Hexagonal Zr6TaNi6B8 from first principles

The starting structure is that of Ta7Ru6B8 (P6/m), with Ru replaced by Ni, and the Ta on one of its sites replaced by Zr.

VASP relaxed the atoms and the lattice in PBE, with PBE PAW potentials (B, Ni_pv, Zr_sv, Ta_pv), a 520 eV cutoff, Gaussian smearing of 0.1 eV and 3×3×8 k-points along the computed cell's own vectors. The spins are collinear and spin–orbit coupling is left out, so no moment has an orbital part. An atom's moment is the part within a sphere round it, so the atoms' moments needn't add up to the cell's.

Computing times, on virtual CPUs of a shared Intel Xeon server
Method | k-points | Work | Runs | Total CPU time
PBE (VASP) | 3×3×8 | 1 cell of 21 atoms, relaxed | 5 | 1.9 h
A total includes any relaxation, mostly from another method's geometry, and further runs for band edges, spin states, other properties or references, whose cells and meshes can differ.

The PBE formation energy is against the pure elements, each relaxed by the same method, and has no fitted corrections. In a test on known compounds, such values lay typically 0.05 eV per atom from measured enthalpies, and over 0.18 in one case of ten. It doesn't show whether the crystal is stable against other compounds.

The crystal is hexagonal (P6/m). Its 21-atom cell in POSCAR format:
Zr6TaNi6B8
1.0
9.2748 0 0
-4.6374 8.0322 0
0 0 3.3532
B Ni Zr Ta
8 6 6 1
Direct
0.3333 0.6667 0
0.6667 0.3333 0
0.9277 0.7801 0.5
0.2199 0.1476 0.5
0.8524 0.0723 0.5
0.0723 0.2199 0.5
0.7801 0.8524 0.5
0.1476 0.9277 0.5
0.8312 0.4833 0.5
0.5167 0.3479 0.5
0.6521 0.1688 0.5
0.1688 0.5167 0.5
0.4833 0.6521 0.5
0.3479 0.8312 0.5
0.6247 0.9227 0
0.0773 0.702 0
0.298 0.3753 0
0.3753 0.0773 0
0.9227 0.298 0
0.702 0.6247 0
0 0 0

Spin moments in μB, in the same order of atoms:
PBE: 0.00 0.00 0.00 0.00 0.00 0.00 0.00 0.00 0.00 0.00 0.00 0.00 0.00 0.00 0.00 0.00 0.00 0.00 0.00 0.00 0.00

Property | Method and value
Net spin moment of the 21-atom cell | PBE gives 0.00 μB
Formation energy | PBE gives −0.658 eV/atom
Volume | PBE gives 11.90 Å³ per atom

In PBE the state given has no atom with a moment of 0.1 μB or more, and no gap or one of under 0.1 eV. Its spins started with sizes of 1.5 μB on Ni. The crystal was first relaxed from a start with parallel spins, and two other patterns of signs were then tried at that geometry. Both ended with much the same moments as the first. An order that wasn't tried may lie lower. The relaxation kept the symmetry of the atoms and their starting spins. Any distortions of under 0.02 Å were then averaged out.